Relaxed structures from a DFT study of As on Mg's site in MgF2 (P42/mnm)

They can include metastable forms and reference structures, such as a clean host or a free molecule. Learned potentials proposed many of the starting structures, and made any amorphous part.

A periodic cell (AsF52Mg25, charge +2, net moment 1 μB), relaxed in HSE06:
78
Lattice="9.2388 0 -3.0447 0 4.6194 -9.1341 4.6194 9.2388 0" pbc="T T T"
F 8.376 5.488 -10.76
Mg 6.843 7.018 -10.656
F 10.188 8.287 -10.671
F 10.169 12.94 -10.669
F 8.386 10.092 -10.636
Mg 11.483 11.485 -10.582
F 6.06 6.005 -9.164
F 10.633 5.997 -9.175
F 7.874 7.777 -9.162
F 12.471 12.48 -9.164
Mg 4.652 4.615 -9.138
F 1.34 5.942 -9.139
F 3.203 7.818 -9.143
Mg 9.285 9.164 -9.118
Mg 4.606 9.259 -9.142
F 10.643 10.606 -9.083
F 6.02 10.675 -9.14
F 7.834 12.463 -9.145
As 4.635 13.853 -9.134
Mg 9.249 4.614 -9.004
F 5.533 8.34 -7.651
F 5.506 12.979 -7.703
F 5.534 3.705 -7.607
F 3.701 5.534 -7.647
F 8.318 5.508 -7.574
Mg 6.932 6.933 -7.603
Mg 2.401 6.983 -7.555
F 10.175 8.294 -7.589
F 8.378 10.09 -7.617
F 3.707 10.177 -7.633
F 12.974 10.181 -7.645
Mg 7.043 11.462 -7.627
Mg 11.549 11.554 -7.59
F 3.193 3.244 -6.129
Mg 4.61 4.645 -6.107
F 6.018 6.029 -6.094
F 10.634 5.989 -6.123
F 7.861 7.825 -6.086
F 3.244 7.868 -6.056
Mg 9.267 9.211 -6.072
Mg 4.651 9.258 -6.13
F 6.024 10.678 -6.133
F 7.856 3.175 -6.044
Mg 9.229 4.597 -6.048
F 10.688 10.61 -6.048
Mg 2.329 2.301 -4.589
Mg 6.833 2.395 -4.551
F 5.5 3.767 -4.563
F 3.703 5.562 -4.59
Mg 2.32 6.928 -4.567
Mg 6.947 6.922 -4.576
Mg 11.477 6.873 -4.624
F 5.562 8.345 -4.606
F 8.345 10.15 -4.572
F 8.375 0.873 -4.462
F 0.905 3.674 -4.532
F 10.171 3.678 -4.545
F 8.346 5.515 -4.529
F 10.177 8.322 -4.532
Mg 4.633 9.238 -3.176
F 3.236 3.249 -3.095
Mg 4.593 4.693 -3.061
F 1.405 1.377 -3.014
F 6.044 1.394 -3.033
F 7.857 3.181 -3.038
Mg 9.271 4.598 -3.036
F 10.675 6.038 -3.035
F 6.006 6.076 -3.018
F 7.82 7.848 -3.017
F 3.242 7.861 -3.003
F 12.537 7.915 -3.039
Mg 9.225 9.24 -3.041
Mg 2.395 2.371 -1.596
F 3.709 0.916 -1.51
F 5.491 3.765 -1.542
F 3.691 5.569 -1.508
Mg 7.033 6.839 -1.523
F 5.505 8.364 -1.433

A periodic cell (AsF52Mg25, charge +1), relaxed in HSE06:
78
Lattice="9.2388 0 -3.0447 0 4.6194 -9.1341 4.6194 9.2388 0" pbc="T T T"
F 10.175 8.312 -10.656
F 10.146 12.934 -10.652
F 8.344 5.522 -10.634
Mg 6.887 6.97 -10.647
F 8.354 10.113 -10.639
Mg 11.499 11.501 -10.618
F 10.645 6.019 -9.15
Mg 4.632 4.623 -9.134
F 1.432 6.045 -9.137
F 6.032 6.019 -9.142
F 7.852 7.815 -9.142
F 3.238 7.851 -9.138
Mg 9.264 9.194 -9.122
Mg 4.625 9.265 -9.143
F 10.638 10.617 -9.106
F 6.011 10.69 -9.138
F 7.812 12.482 -9.139
F 12.452 12.469 -9.147
As 4.642 13.845 -9.133
Mg 9.246 4.617 -9.034
F 5.525 3.705 -7.614
F 3.713 5.537 -7.621
F 8.325 5.521 -7.578
Mg 6.932 6.932 -7.606
Mg 2.376 6.975 -7.581
F 5.541 8.345 -7.639
F 10.162 8.308 -7.599
F 8.354 10.121 -7.619
F 3.713 10.165 -7.622
F 12.968 10.17 -7.645
Mg 6.997 11.507 -7.603
Mg 11.548 11.552 -7.604
F 0.931 3.693 -7.526
F 3.235 3.219 -6.094
F 7.841 3.204 -6.074
Mg 4.623 4.631 -6.095
Mg 9.235 4.602 -6.061
F 6.023 6.023 -6.094
F 10.637 5.997 -6.11
F 7.853 7.833 -6.09
F 3.241 7.86 -6.07
Mg 9.254 9.225 -6.083
Mg 4.646 9.252 -6.119
F 6.047 10.637 -6.098
F 10.656 10.628 -6.078
Mg 2.33 2.304 -4.573
Mg 6.883 2.346 -4.568
F 5.526 3.733 -4.563
F 10.167 3.697 -4.555
F 3.715 5.549 -4.578
Mg 2.319 6.929 -4.567
Mg 6.947 6.922 -4.576
Mg 11.498 6.885 -4.598
F 5.55 8.331 -4.603
F 10.162 8.32 -4.558
F 8.35 10.149 -4.563
F 12.965 10.144 -4.59
F 0.913 3.689 -4.533
F 8.338 5.51 -4.546
F 3.243 3.239 -3.07
Mg 4.617 4.659 -3.057
Mg 4.632 9.24 -3.145
F 1.417 1.396 -3.031
F 6.054 1.382 -3.038
F 7.859 3.178 -3.041
Mg 9.251 4.596 -3.036
F 6.037 6.025 -3.045
F 10.64 6.007 -3.04
F 3.224 7.847 -3.028
F 7.858 7.827 -3.045
F 12.428 7.827 -3.04
Mg 9.243 9.232 -3.044
Mg 2.375 2.359 -1.56
F 5.553 8.315 -1.608
F 3.724 0.921 -1.524
F 5.525 3.743 -1.534
F 3.705 5.551 -1.524
Mg 6.992 6.884 -1.539

A periodic cell (AsF52Mg25, net moment 1 μB), relaxed in HSE06:
78
Lattice="9.2388 0 -3.0447 0 4.6194 -9.1341 4.6194 9.2388 0" pbc="T T T"
Mg 6.925 6.928 -10.656
F 10.17 8.317 -10.653
F 10.149 12.935 -10.652
F 8.328 10.12 -10.645
Mg 11.522 11.509 -10.621
F 8.352 5.504 -10.504
Mg 4.618 4.623 -9.135
F 6.016 6.025 -9.138
F 1.474 6.058 -9.134
F 10.642 6.051 -9.117
F 3.246 7.847 -9.138
F 7.849 7.819 -9.14
Mg 9.252 9.202 -9.128
Mg 4.637 9.253 -9.149
F 10.619 10.622 -9.127
F 6.01 10.681 -9.129
F 7.819 12.469 -9.131
F 12.431 12.463 -9.127
As 4.63 13.853 -9.133
Mg 9.268 4.591 -8.998
F 12.953 10.166 -7.726
F 5.525 3.725 -7.642
F 3.714 5.524 -7.6
F 8.344 5.546 -7.565
Mg 2.36 6.95 -7.582
Mg 6.937 6.923 -7.612
F 5.543 8.323 -7.648
F 10.168 8.327 -7.596
F 3.72 10.149 -7.628
F 8.324 10.095 -7.641
Mg 6.989 11.511 -7.57
Mg 11.537 11.551 -7.61
F 1.076 3.587 -7.147
F 7.759 3.319 -6.124
Mg 4.645 4.606 -6.09
F 6.028 6.019 -6.091
F 10.631 6.003 -6.094
F 3.246 7.843 -6.083
F 7.849 7.828 -6.086
Mg 4.654 9.233 -6.135
Mg 9.232 9.241 -6.088
F 6.117 10.529 -6.055
F 10.526 10.713 -6.134
F 3.353 3.134 -6.043
Mg 9.223 4.614 -6.043
F 12.806 10.265 -5.032
Mg 2.341 2.296 -4.569
Mg 6.889 2.337 -4.608
F 10.157 3.697 -4.55
F 3.71 5.521 -4.581
Mg 2.32 6.924 -4.566
Mg 6.941 6.924 -4.566
Mg 11.517 6.896 -4.596
F 5.534 8.302 -4.613
F 10.163 8.323 -4.577
F 0.925 3.68 -4.452
F 5.555 3.752 -4.537
F 8.335 5.524 -4.53
F 8.353 10.122 -4.537
Mg 4.611 9.256 -3.18
F 1.448 1.384 -3.051
F 3.258 3.225 -3.051
F 3.235 7.797 -3.06
F 6.059 1.378 -3.047
F 7.867 3.166 -3.048
Mg 4.624 4.645 -3.05
Mg 9.24 4.595 -3.028
F 6.028 6.028 -3.037
F 10.631 6 -3.04
F 7.862 7.822 -3.039
F 12.403 7.786 -3.044
Mg 9.259 9.224 -3.043
F 5.524 8.345 -1.672
Mg 2.355 2.338 -1.556
F 3.73 0.913 -1.526
F 5.548 3.727 -1.532
F 3.707 5.529 -1.524
Mg 6.952 6.92 -1.522

A periodic cell (AsF52Mg25, charge -1), relaxed in HSE06:
78
Lattice="9.2388 0 -3.0447 0 4.6194 -9.1341 4.6194 9.2388 0" pbc="T T T"
As 13.85 13.846 -12.165
Mg 6.915 6.932 -10.664
F 10.135 12.935 -10.654
F 10.162 8.32 -10.646
F 8.335 10.136 -10.642
Mg 11.531 11.512 -10.601
F 8.297 5.558 -10.462
F 1.49 6.118 -9.156
F 3.237 7.866 -9.152
Mg 4.622 9.258 -9.153
Mg 4.608 4.622 -9.138
F 5.993 6.038 -9.136
F 10.638 6.053 -9.117
F 7.822 7.854 -9.143
Mg 9.257 9.208 -9.13
F 6.025 10.638 -9.134
F 10.629 10.617 -9.11
F 7.834 12.454 -9.13
F 12.4 12.48 -9.103
Mg 9.249 4.596 -9.039
F 12.981 10.157 -7.802
F 5.52 3.722 -7.669
F 5.519 8.29 -7.666
F 8.325 10.089 -7.662
F 3.714 5.516 -7.593
F 8.367 5.603 -7.589
Mg 2.343 6.929 -7.602
Mg 6.934 6.928 -7.622
F 10.157 8.331 -7.588
F 3.728 10.138 -7.621
Mg 6.987 11.499 -7.587
Mg 11.575 11.54 -7.559
F 1.157 3.415 -6.817
F 7.624 3.508 -6.128
Mg 4.667 4.585 -6.097
F 6.029 6.023 -6.095
F 10.628 6.025 -6.084
F 3.236 7.828 -6.101
F 7.833 7.836 -6.084
Mg 4.669 9.197 -6.142
Mg 9.203 9.267 -6.081
F 6.215 10.375 -6.059
F 10.457 10.755 -6.132
F 3.445 3.075 -6.038
Mg 9.188 4.659 -6.038
F 12.788 10.515 -5.36
Mg 2.295 2.32 -4.622
Mg 6.887 2.358 -4.59
F 10.129 3.718 -4.559
F 3.705 5.524 -4.592
Mg 2.314 6.931 -4.568
Mg 6.928 6.931 -4.556
Mg 11.513 6.919 -4.579
F 5.496 8.257 -4.593
F 10.145 8.334 -4.582
F 5.543 3.766 -4.511
F 8.343 5.569 -4.511
F 8.343 10.128 -4.517
F 0.868 3.687 -4.374
F 1.485 1.362 -3.086
F 6.027 1.402 -3.051
F 3.23 3.242 -3.066
F 3.215 7.82 -3.057
Mg 4.618 9.264 -3.14
F 7.835 3.22 -3.038
Mg 4.604 4.647 -3.049
Mg 9.236 4.598 -3.024
F 6.035 6.006 -3.035
F 10.621 5.985 -3.027
F 12.356 7.73 -3.024
F 7.863 7.821 -3.039
Mg 9.25 9.235 -3.04
F 5.551 8.299 -1.708
Mg 2.322 2.338 -1.577
F 3.727 0.923 -1.523
F 5.524 3.723 -1.535
F 3.699 5.538 -1.533
Mg 6.938 6.927 -1.513

A periodic cell (AsF52Mg25, charge -2, net moment 1 μB), relaxed in HSE06:
78
Lattice="9.2388 0 -3.0447 0 4.6194 -9.1341 4.6194 9.2388 0" pbc="T T T"
F 8.403 10.055 -10.684
Mg 11.571 11.55 -10.666
Mg 6.874 6.922 -10.634
F 10.216 8.284 -10.604
F 10.149 12.959 -10.619
F 8.09 5.54 -10.334
Mg 9.233 4.594 -9.172
Mg 9.276 9.208 -9.153
F 6.069 10.554 -9.151
Mg 4.583 4.624 -9.134
F 5.885 6.094 -9.089
F 3.202 7.791 -9.121
F 7.807 7.877 -9.106
Mg 4.59 9.237 -9.127
F 10.646 10.634 -9.133
F 7.879 12.381 -9.144
F 12.498 12.375 -9.098
As 0.899 5.205 -8.974
F 10.649 6.004 -8.988
F 5.583 3.71 -7.653
F 8.3 5.502 -7.618
Mg 6.927 6.907 -7.623
F 5.531 8.311 -7.609
F 10.217 8.375 -7.63
F 3.71 10.085 -7.583
F 8.339 10.081 -7.63
F 12.969 10.087 -7.64
Mg 6.968 11.461 -7.627
Mg 11.591 11.509 -7.596
F 3.809 5.499 -7.526
Mg 2.335 6.82 -7.549
F 5.644 12.789 -7.384
Mg 9.28 4.678 -6.156
F 3.317 3.123 -6.103
F 7.878 3.24 -6.096
Mg 4.689 4.551 -6.085
F 6.068 5.982 -6.08
F 10.562 6.187 -6.145
F 3.266 7.784 -6.086
F 7.885 7.789 -6.108
Mg 4.645 9.197 -6.076
Mg 9.274 9.213 -6.098
F 6.083 10.54 -6.091
F 10.516 10.731 -6.146
F 12.668 10.07 -4.919
F 10.55 4.124 -4.832
Mg 2.329 2.274 -4.611
Mg 6.948 2.277 -4.566
F 0.946 3.699 -4.58
F 5.559 3.669 -4.59
F 8.37 5.436 -4.584
F 3.746 5.478 -4.575
Mg 2.361 6.932 -4.551
Mg 6.988 6.88 -4.559
F 5.583 8.278 -4.622
F 10.187 8.343 -4.587
F 8.32 10.071 -4.576
Mg 11.581 6.917 -4.549
F 9.805 2.329 -3.728
F 1.421 1.415 -3.095
F 3.334 3.145 -3.143
Mg 9.358 4.422 -3.126
Mg 4.669 4.586 -3.063
F 6.161 5.821 -3.117
F 3.276 7.743 -3.078
F 8.001 7.713 -3.09
F 5.973 1.414 -3.044
F 7.7 3.283 -3.002
F 10.605 5.958 -3.008
F 12.409 7.681 -3.035
Mg 4.65 9.178 -2.982
Mg 9.278 9.204 -3.05
F 5.682 8.008 -1.956
F 3.699 0.907 -1.562
Mg 2.331 2.411 -1.611
F 3.726 5.475 -1.565
Mg 7.02 6.797 -1.57
F 5.475 3.677 -1.491

A periodic cell (AsF52Mg25, charge -3), relaxed in HSE06:
78
Lattice="9.2388 0 -3.0447 0 4.6194 -9.1341 4.6194 9.2388 0" pbc="T T T"
Mg 6.906 6.832 -10.758
F 10.2 8.318 -10.654
F 8.4 10.094 -10.666
Mg 11.595 11.488 -10.612
F 10.071 12.784 -10.558
F 8.483 5.977 -10.249
Mg 9.271 4.569 -9.308
F 5.997 6.001 -9.167
F 1.525 6.075 -9.168
F 3.298 7.832 -9.152
Mg 4.613 4.58 -9.14
F 7.738 8.003 -9.073
Mg 4.655 9.24 -9.113
Mg 9.271 9.171 -9.145
F 10.677 10.563 -9.091
F 6.025 10.686 -9.122
F 7.939 12.357 -9.111
F 12.471 12.422 -8.995
Mg 6.98 6.9 -7.673
F 5.549 3.698 -7.633
F 3.76 5.508 -7.616
F 8.391 5.545 -7.615
Mg 2.288 6.847 -7.64
F 5.562 8.302 -7.598
F 10.179 8.294 -7.617
F 8.387 10.107 -7.624
F 12.982 10.09 -7.626
Mg 7.035 11.501 -7.59
Mg 11.591 11.498 -7.567
F 3.733 10.034 -7.545
F 1.412 3.741 -7.214
F 7.77 3.349 -6.157
Mg 4.66 4.633 -6.119
Mg 9.278 4.595 -6.149
F 10.691 5.989 -6.094
F 6.046 6.056 -6.138
F 3.272 7.779 -6.116
F 7.876 7.804 -6.126
Mg 9.249 9.208 -6.098
F 6.11 10.546 -6.092
F 10.567 10.676 -6.1
F 3.486 3.051 -5.992
F 1.498 6.015 -6.033
Mg 4.672 9.173 -6.042
F 8.303 1.223 -4.942
F 5.689 3.916 -4.665
F 10.195 8.296 -4.67
Mg 2.357 2.282 -4.579
Mg 6.895 2.376 -4.589
F 0.954 3.681 -4.569
F 10.176 3.687 -4.617
F 3.758 5.479 -4.563
F 8.373 5.486 -4.61
Mg 2.363 6.888 -4.58
Mg 6.997 6.919 -4.565
Mg 11.639 6.903 -4.581
F 5.589 8.28 -4.575
F 8.313 10.018 -4.565
F 5.515 2.003 -3.19
F 3.279 7.79 -3.164
F 1.45 1.411 -3.107
F 7.828 3.232 -3.062
Mg 4.722 4.519 -3.05
Mg 9.281 4.549 -3.081
F 6.132 5.945 -3.054
F 10.66 5.918 -3.063
F 8.104 7.705 -3.131
Mg 9.464 9.25 -3.059
F 3.219 3.232 -3.047
As 13.039 8.33 -2.981
Mg 4.655 9.204 -2.88
F 6.924 0.357 -2.806
F 5.964 8.331 -1.876
F 3.789 0.856 -1.558
F 3.77 5.447 -1.572
Mg 7.074 6.905 -1.555
Mg 2.324 2.234 -1.538
F 5.629 3.767 -1.446

A periodic cell (AsF52Mg25, charge -4, net moment 1 μB), relaxed in HSE06:
78
Lattice="9.2388 0 -3.0447 0 4.6194 -9.1341 4.6194 9.2388 0" pbc="T T T"
Mg 6.981 6.945 -10.667
F 8.39 10.194 -10.667
Mg 11.701 11.609 -10.688
F 10.217 8.424 -10.64
F 9.91 12.731 -10.538
F 8.737 6.347 -10.101
Mg 9.188 4.698 -9.299
F 3.808 11.306 -9.152
Mg 4.59 4.616 -9.146
F 6.023 6.017 -9.121
F 1.521 6.069 -9.129
F 3.209 7.916 -9.144
Mg 9.249 9.274 -9.134
Mg 4.486 9.458 -9.132
F 6.184 10.555 -9.087
F 10.645 10.648 -9.063
F 7.788 12.491 -9.085
F 7.676 8.148 -8.979
F 12.462 12.465 -9.027
F 10.144 8.269 -7.653
F 5.495 3.701 -7.63
F 3.758 5.565 -7.625
F 8.342 5.601 -7.597
Mg 2.248 6.898 -7.6
Mg 6.899 6.986 -7.649
F 5.435 8.319 -7.59
F 12.986 10.114 -7.59
F 8.421 10.229 -7.57
Mg 11.573 11.534 -7.569
Mg 6.924 11.553 -7.593
F 0.973 3.597 -7.375
F 3.548 9.959 -7.305
F 7.746 3.375 -6.166
F 3.281 3.188 -6.057
Mg 4.627 4.647 -6.12
Mg 9.244 4.616 -6.139
F 10.654 5.982 -6.1
F 6.02 6.059 -6.124
F 7.737 7.893 -6.118
Mg 9.245 9.193 -6.124
F 6.081 10.521 -6.073
F 10.657 10.59 -6.082
F 1.629 5.853 -6
F 3.239 7.733 -6.023
Mg 4.632 9.14 -6.009
F 8.583 1.387 -4.967
F 5.662 3.787 -4.758
F 9.923 8.074 -4.738
Mg 2.303 2.283 -4.596
F 0.879 3.659 -4.565
F 10.146 3.72 -4.595
F 8.368 5.554 -4.605
Mg 6.946 6.899 -4.556
F 8.36 10.108 -4.616
Mg 6.946 2.208 -4.471
F 3.819 5.475 -4.543
Mg 2.369 6.833 -4.508
Mg 11.69 6.982 -4.48
F 5.516 8.244 -4.524
F 3.141 3.177 -3.094
Mg 4.774 4.319 -3.062
Mg 9.278 4.641 -3.064
F 6.129 5.879 -3.064
F 7.854 7.825 -3.074
F 3.2 7.864 -3.059
Mg 9.329 9.217 -3.087
F 6.172 10.52 -3.117
F 5.463 2.139 -3.047
F 7.8 3.373 -3.044
F 10.639 6.02 -3.048
Mg 4.66 9.235 -2.94
As 11.987 9.253 -2.846
F 3.635 5.319 -1.861
F 5.574 8.181 -1.695
F 3.733 0.885 -1.539
Mg 2.28 2.267 -1.519
Mg 6.936 6.918 -1.508
F 5.591 3.825 -1.322

A periodic cell (AsF52Mg25, charge -5), relaxed in HSE06:
78
Lattice="9.2388 0 -3.0447 0 4.6194 -9.1341 4.6194 9.2388 0" pbc="T T T"
Mg 6.878 6.918 -10.728
F 10.256 8.457 -10.659
F 8.387 10.17 -10.655
Mg 11.635 11.641 -10.705
F 9.798 12.539 -10.415
F 8.68 6.54 -10.15
Mg 8.989 4.767 -9.637
Mg 4.592 4.599 -9.143
F 6.005 6.031 -9.09
F 1.541 6.059 -9.12
F 3.217 7.919 -9.148
Mg 9.25 9.245 -9.129
Mg 4.483 9.469 -9.1
F 6.183 10.567 -9.055
F 3.794 11.289 -9.106
F 12.433 12.47 -9.057
F 10.664 10.586 -9.012
F 7.722 12.53 -9.042
F 7.648 8.22 -8.885
F 8.353 5.611 -7.678
F 5.469 3.682 -7.633
F 3.759 5.569 -7.622
Mg 2.267 6.92 -7.609
Mg 6.909 6.991 -7.641
F 10.134 8.247 -7.649
F 5.41 8.31 -7.562
F 13 10.114 -7.576
Mg 6.932 11.541 -7.553
Mg 11.588 11.536 -7.574
F 8.452 10.254 -7.544
F 0.967 3.559 -7.323
F 3.538 9.961 -7.269
F 7.697 3.46 -6.237
Mg 9.252 4.598 -6.202
Mg 4.628 4.645 -6.13
F 1.562 5.864 -6.069
F 10.663 5.942 -6.132
F 6.017 6.071 -6.129
F 7.731 7.904 -6.098
Mg 9.266 9.193 -6.108
F 10.691 10.585 -6.077
F 3.296 3.168 -6.028
F 3.231 7.719 -6.017
Mg 4.627 9.134 -5.978
F 6.121 10.474 -6.047
F 8.668 1.578 -5.082
F 5.687 3.83 -4.799
F 9.94 8.007 -4.792
Mg 2.336 2.237 -4.56
F 10.169 3.735 -4.592
F 3.798 5.461 -4.564
F 8.375 5.555 -4.64
Mg 6.946 6.891 -4.55
F 8.432 10.088 -4.568
Mg 6.979 2.194 -4.454
F 0.911 3.543 -4.487
Mg 2.332 6.792 -4.536
Mg 11.738 7.046 -4.464
F 5.508 8.226 -4.504
F 5.47 2.333 -3.054
F 3.139 3.178 -3.061
F 7.794 3.414 -3.06
Mg 4.796 4.306 -3.057
Mg 9.279 4.646 -3.087
F 6.145 5.865 -3.059
F 10.635 6.02 -3.072
F 7.876 7.789 -3.067
F 3.195 7.856 -3.104
F 6.247 10.427 -3.091
Mg 9.437 9.091 -3.028
Mg 4.625 9.252 -2.867
As 11.964 9.276 -2.89
F 3.672 5.359 -1.869
F 5.576 8.141 -1.705
F 3.777 0.875 -1.536
Mg 2.279 2.252 -1.523
Mg 6.953 6.908 -1.486
F 5.593 3.859 -1.26

A periodic cell (AsF52Mg25, charge +3), relaxed in DD-RSH-CAM:
78
Lattice="9.2388 0 -3.0447 0 4.6194 -9.1341 4.6194 9.2388 0" pbc="T T T"
As 9.235 4.617 -12.174
F 8.424 5.437 -10.932
Mg 6.762 7.085 -10.656
F 10.2 8.263 -10.671
F 10.169 12.945 -10.667
F 8.437 10.051 -10.627
Mg 11.442 11.464 -10.536
F 6.053 6.025 -9.18
F 10.614 5.979 -9.195
F 3.16 7.79 -9.153
F 7.86 7.753 -9.179
F 7.86 12.418 -9.153
F 12.475 12.496 -9.177
Mg 4.651 4.621 -9.143
F 1.201 5.817 -9.138
Mg 9.304 9.117 -9.108
Mg 4.576 9.284 -9.148
F 6.057 10.657 -9.149
F 10.645 10.6 -9.048
Mg 9.236 4.615 -8.92
F 5.446 13.037 -7.896
F 3.686 5.534 -7.66
F 5.5 8.351 -7.674
F 12.975 10.196 -7.673
F 5.526 3.723 -7.606
Mg 6.917 6.936 -7.6
F 10.18 8.275 -7.577
F 8.41 10.038 -7.614
F 3.692 10.189 -7.642
Mg 7.112 11.397 -7.646
Mg 11.532 11.558 -7.56
F 8.306 5.497 -7.539
Mg 2.433 7.002 -7.528
F 3.175 3.237 -6.164
Mg 4.652 9.274 -6.16
F 6.031 10.694 -6.17
Mg 4.591 4.666 -6.119
F 6.007 6.046 -6.095
F 10.629 5.984 -6.136
F 7.856 7.812 -6.083
Mg 9.273 9.191 -6.059
F 7.832 3.163 -6.009
Mg 9.211 4.584 -6.018
F 3.234 7.873 -6.042
F 10.688 10.62 -6.015
Mg 2.331 2.3 -4.618
F 5.454 3.82 -4.564
F 3.683 5.583 -4.601
Mg 2.312 6.929 -4.566
Mg 6.947 6.921 -4.578
Mg 11.43 6.856 -4.649
F 5.558 8.36 -4.639
F 8.336 10.135 -4.572
Mg 6.751 2.46 -4.532
F 0.888 3.662 -4.506
F 10.171 3.668 -4.536
F 8.363 5.506 -4.504
F 10.176 8.323 -4.519
F 8.42 0.82 -4.282
Mg 4.626 9.242 -3.261
F 3.219 3.258 -3.132
Mg 4.56 4.74 -3.071
F 1.388 1.36 -3
F 6.002 1.441 -3.025
F 7.806 3.201 -3.029
Mg 9.287 4.574 -3.031
F 6.002 6.106 -2.999
F 10.703 6.067 -3.025
F 7.809 7.834 -2.998
F 3.25 7.878 -2.983
F 12.66 8.037 -3.042
Mg 9.213 9.236 -3.035
Mg 2.423 2.396 -1.644
F 5.426 3.807 -1.551
F 3.692 0.911 -1.511
F 3.663 5.594 -1.508
Mg 7.102 6.772 -1.522
F 5.438 8.425 -1.242

A periodic cell (AsF52Mg25, charge +2, net moment 1 μB), relaxed in DD-RSH-CAM:
78
Lattice="9.2388 0 -3.0447 0 4.6194 -9.1341 4.6194 9.2388 0" pbc="T T T"
F 8.389 5.476 -10.782
Mg 6.829 7.032 -10.657
F 10.187 8.293 -10.669
F 10.165 12.945 -10.663
F 8.402 10.082 -10.64
Mg 11.486 11.489 -10.576
F 6.055 6.023 -9.166
F 10.636 6 -9.171
F 7.858 7.782 -9.164
F 12.469 12.476 -9.157
Mg 4.648 4.62 -9.139
F 1.324 5.929 -9.139
F 3.188 7.805 -9.145
Mg 9.289 9.162 -9.119
Mg 4.6 9.262 -9.14
F 10.652 10.615 -9.083
F 6.042 10.667 -9.142
F 7.841 12.44 -9.145
As 4.634 13.852 -9.134
Mg 9.248 4.613 -8.995
F 5.496 12.989 -7.716
F 5.529 3.717 -7.608
F 3.706 5.533 -7.644
F 8.327 5.506 -7.574
Mg 6.931 6.933 -7.604
Mg 2.397 6.98 -7.551
F 5.521 8.346 -7.65
F 10.173 8.298 -7.592
F 8.391 10.079 -7.616
F 3.709 10.17 -7.63
F 12.975 10.172 -7.644
Mg 7.057 11.446 -7.628
Mg 11.546 11.554 -7.585
F 3.198 3.227 -6.133
Mg 4.608 4.65 -6.107
F 6.024 6.036 -6.094
F 10.642 5.999 -6.119
F 7.854 7.819 -6.086
F 3.237 7.857 -6.06
Mg 9.27 9.206 -6.071
Mg 4.648 9.258 -6.13
F 6.04 10.671 -6.135
F 7.84 3.181 -6.042
Mg 9.231 4.597 -6.049
F 10.683 10.628 -6.043
Mg 2.333 2.301 -4.593
F 5.487 3.777 -4.563
F 3.705 5.559 -4.587
Mg 2.319 6.928 -4.567
Mg 6.948 6.921 -4.576
Mg 11.48 6.876 -4.627
F 5.551 8.348 -4.606
F 8.349 10.137 -4.57
Mg 6.821 2.41 -4.549
F 0.904 3.683 -4.534
F 10.17 3.686 -4.548
F 8.358 5.509 -4.53
F 10.172 8.323 -4.535
F 8.388 0.86 -4.438
Mg 4.633 9.24 -3.184
F 3.226 3.241 -3.095
Mg 4.589 4.694 -3.06
F 1.408 1.381 -3.021
F 6.035 1.417 -3.034
F 7.835 3.191 -3.037
Mg 9.278 4.594 -3.039
F 6.022 6.071 -3.017
F 10.691 6.051 -3.034
F 7.825 7.831 -3.015
F 3.241 7.858 -3.008
F 12.55 7.93 -3.039
Mg 9.23 9.236 -3.04
Mg 2.392 2.368 -1.602
F 3.713 0.91 -1.515
F 5.475 3.774 -1.538
F 3.691 5.564 -1.509
Mg 7.048 6.824 -1.523
F 5.496 8.374 -1.42

A periodic cell (AsF52Mg25, charge +1), relaxed in DD-RSH-CAM:
78
Lattice="9.2388 0 -3.0447 0 4.6194 -9.1341 4.6194 9.2388 0" pbc="T T T"
F 10.167 8.319 -10.656
F 10.143 12.943 -10.652
F 8.355 5.51 -10.647
Mg 6.88 6.979 -10.647
F 8.361 10.108 -10.644
Mg 11.5 11.502 -10.615
Mg 4.632 4.624 -9.134
F 6.037 6.028 -9.144
F 10.648 6.027 -9.146
F 1.429 6.053 -9.137
F 3.227 7.843 -9.138
F 7.844 7.811 -9.143
Mg 9.261 9.198 -9.122
Mg 4.622 9.264 -9.141
F 10.643 10.624 -9.108
F 6.022 10.688 -9.138
F 7.813 12.467 -9.139
F 12.448 12.462 -9.142
As 4.648 13.839 -9.134
Mg 9.251 4.612 -9.027
F 5.521 3.715 -7.613
F 3.718 5.535 -7.622
F 8.334 5.514 -7.581
Mg 6.931 6.933 -7.605
Mg 2.374 6.976 -7.578
F 10.157 8.316 -7.602
F 5.532 8.35 -7.637
F 8.361 10.116 -7.616
F 3.716 10.159 -7.621
F 12.971 10.16 -7.642
Mg 6.999 11.502 -7.601
Mg 11.545 11.552 -7.604
F 0.928 3.7 -7.512
F 3.233 3.209 -6.094
F 7.833 3.2 -6.073
Mg 4.621 4.634 -6.096
Mg 9.236 4.603 -6.061
F 6.03 6.028 -6.095
F 10.642 6.007 -6.107
F 7.848 7.825 -6.09
F 3.234 7.853 -6.073
Mg 9.255 9.223 -6.082
Mg 4.644 9.253 -6.119
F 6.055 10.641 -6.096
F 10.66 10.638 -6.075
Mg 2.334 2.304 -4.572
Mg 6.876 2.356 -4.569
F 5.517 3.741 -4.564
F 10.161 3.703 -4.555
F 3.719 5.543 -4.577
Mg 2.319 6.93 -4.567
Mg 6.947 6.921 -4.578
Mg 11.5 6.885 -4.6
F 5.543 8.336 -4.606
F 10.157 8.324 -4.558
F 8.356 10.139 -4.563
F 12.975 10.133 -4.577
F 0.91 3.696 -4.529
F 8.346 5.503 -4.549
Mg 4.636 9.236 -3.152
F 3.236 3.233 -3.067
Mg 4.616 4.66 -3.057
F 1.42 1.404 -3.035
F 6.058 1.392 -3.038
F 7.851 3.174 -3.04
Mg 9.253 4.599 -3.038
F 6.045 6.027 -3.047
F 10.649 6.016 -3.04
F 3.218 7.843 -3.032
F 7.854 7.816 -3.046
F 12.421 7.827 -3.04
Mg 9.241 9.23 -3.043
Mg 2.374 2.358 -1.563
F 5.55 8.322 -1.622
F 3.729 0.915 -1.524
F 5.515 3.75 -1.532
F 3.709 5.544 -1.523
Mg 6.994 6.88 -1.54
